Relaxed structures: Pb2TiSnO6

Hydrostatic pressure was applied to Pb2TiSnO6. The atoms and the lattice relaxed at each pressure.

Pb2TiSnO6 (I4mm), at 1.5 GPa, relaxed in PBE (VASP):
{"group": "I4mm", "cell": {"a": 5.49, "c": 9.598}, "sites": [["O", "2a", 0, 0, 0.011], ["O", "2a", 0, 0, 0.474], ["O", "8c", 0.2477, 0.2477, 0.2394], ["Pb", "4b", 0, 0.5, 0.0743], ["Sn", "2a", 0, 0, 0.8068], ["Ti", "2a", 0, 0, 0.2924]]}

Pb2TiSnO6 (I4mm), at 3 GPa, relaxed in PBE (VASP) (doubtful: the cell's symmetry or starting geometry may have kept it from a lower structure):
{"group": "I4mm", "cell": {"a": 5.538, "c": 9.037}, "sites": [["O", "2a", 0, 0, 0.0183], ["O", "2a", 0, 0, 0.4835], ["O", "8c", 0.2473, 0.2473, 0.2416], ["Pb", "4b", 0, 0.5, 0.0663], ["Sn", "2a", 0, 0, 0.8009], ["Ti", "2a", 0, 0, 0.2884]]}

Pb2TiSnO6 (I4mm), at 6 GPa, relaxed in PBE (VASP):
{"group": "I4mm", "cell": {"a": 5.66, "c": 8.054}, "sites": [["O", "2a", 0, 0, 0.0225], ["O", "2a", 0, 0, 0.5092], ["O", "8c", 0.2441, 0.2441, 0.2548], ["Pb", "4b", 0, 0.5, 0.0452], ["Sn", "2a", 0, 0, 0.7738], ["Ti", "2a", 0, 0, 0.275]]}

Pb2TiSnO6 (I4mm), at 6 GPa, relaxed in r2SCAN+rVV10 (VASP):
{"group": "I4mm", "cell": {"a": 5.587, "c": 7.946}, "sites": [["O", "2a", 0, 0, 0.0227], ["O", "2a", 0, 0, 0.5109], ["O", "8c", 0.2447, 0.2447, 0.2548], ["Pb", "4b", 0, 0.5, 0.0448], ["Sn", "2a", 0, 0, 0.7737], ["Ti", "2a", 0, 0, 0.2742]]}
